Magnetic moments of LiFeTaO4 (P4122)

The starting structure is that of LiZnNbO4 (P4122), with Zn replaced by Fe, and Nb replaced by Ta.

Method
VASP relaxed the atoms and the lattice in PBE+U, with PBE PAW potentials (Li_sv, O, Fe_pv, Ta_pv), a 520 eV cutoff, Gaussian smearing of 0.05 eV, U = 5.3 eV on Fe d and 4×4×3 k-points along the computed cell's own vectors. r2SCAN was run once at that geometry, with no U, from the same starting spins. The spins are collinear and spin–orbit coupling is left out, so no moment has an orbital part. An atom's moment is the part within a sphere round it, so the atoms' moments needn't add up to the cell's. In a test, such moments on V to Ni lay typically 0.2 to 0.4 μB from measured ordered moments. In a test, a search of spin orders like the one below ended with antiparallel spins for three in four known antiferromagnets, and with parallel ones for seven in eight ferromagnets.

Computing times, on virtual CPUs of a shared server
Method | k-points | Work | Runs | Total CPU time
PBE+U (VASP) | 4×4×3 | 1 cell of 28 atoms, relaxed | 9 | 16 h
r2SCAN (VASP) | 4×4×3 | 1 cell of 28 atoms, fixed geometry | 1 | 6.2 h
A total includes any relaxation, mostly from another method's geometry, and further runs for band edges, spin states, other properties or references, whose cells and meshes can differ.

The PBE+U formation energy is against the pure elements, each relaxed by the same method but with no U on Fe. It includes the fitted corrections of Wang et al. (2021) that the Materials Project uses: −0.687 eV for each O and −2.256 eV for each Fe. In a test on known compounds, such values lay typically 0.05 eV per atom from measured enthalpies, and over 0.18 in one case of ten. It doesn't show whether the crystal is stable against other compounds.

Results
Net spin moment of the 28-atom cell: PBE+U gives 0.00 μB, r2SCAN gives 0.00 μB
Formation energy: PBE+U gives −2.666 eV/atom
Volume: PBE+U gives 11.74 Å³ per atom

In PBE+U the state given has antiparallel spins that cancel, and a gap at the computed k-points. Its spins started with sizes of 5 μB on Fe. The crystal was first relaxed from a start with parallel spins, and two other patterns of signs were then tried at that geometry. The lower lay 4 meV per atom of Fe below the first state, so it was relaxed in its turn and is the one given. The first had parallel spins, with a net moment of 16.00 μB for this cell. So small a difference leaves the true order open. The relaxation kept the symmetry of the atoms and their starting spins. Any distortions of under 0.02 Å were then averaged out.

Structure
The crystal is tetragonal (P4122). Its 28-atom cell in extended XYZ format, in Å:
28
Lattice="6.3019 0 0 0 6.3019 0 0 0 8.2778" pbc="T T T"
Li 0 1.349 4.139
Li 4.953 0 6.208
Li 1.349 0 2.069
Li 0 4.953 0
O 1.688 6.122 8.194
O 0.18 1.688 1.985
O 6.122 4.613 6.124
O 1.688 0.18 4.223
O 4.613 6.122 0.084
O 4.613 0.18 4.055
O 6.122 1.688 6.292
O 0.18 4.613 2.153
O 1.708 3.313 0.098
O 2.989 1.708 2.167
O 3.313 4.594 6.306
O 1.708 2.989 4.041
O 4.594 3.313 8.18
O 4.594 2.989 4.237
O 3.313 1.708 6.111
O 2.989 4.594 1.972
Fe 1.606 1.606 7.243
Fe 4.696 1.606 1.035
Fe 1.606 4.696 5.174
Fe 4.696 4.696 3.104
Ta 3.151 1.391 4.139
Ta 4.911 3.151 6.208
Ta 1.391 3.151 2.069
Ta 3.151 4.911 0

Spin moments in μB, in the same order of atoms:
PBE+U: 0.00 0.00 0.00 0.00 0.01 −0.01 −0.01 −0.01 −0.01 0.01 0.01 0.01 0.02 −0.02 −0.02 −0.02 −0.02 0.02 0.02 0.02 3.72 −3.72 −3.72 3.72 0.00 0.00 0.00 0.00
r2SCAN: 0.00 0.00 0.00 0.00 0.04 −0.04 −0.04 −0.04 −0.04 0.04 0.04 0.04 0.04 −0.04 −0.04 −0.04 −0.04 0.04 0.04 0.04 3.60 −3.60 −3.60 3.60 0.00 0.00 0.00 0.00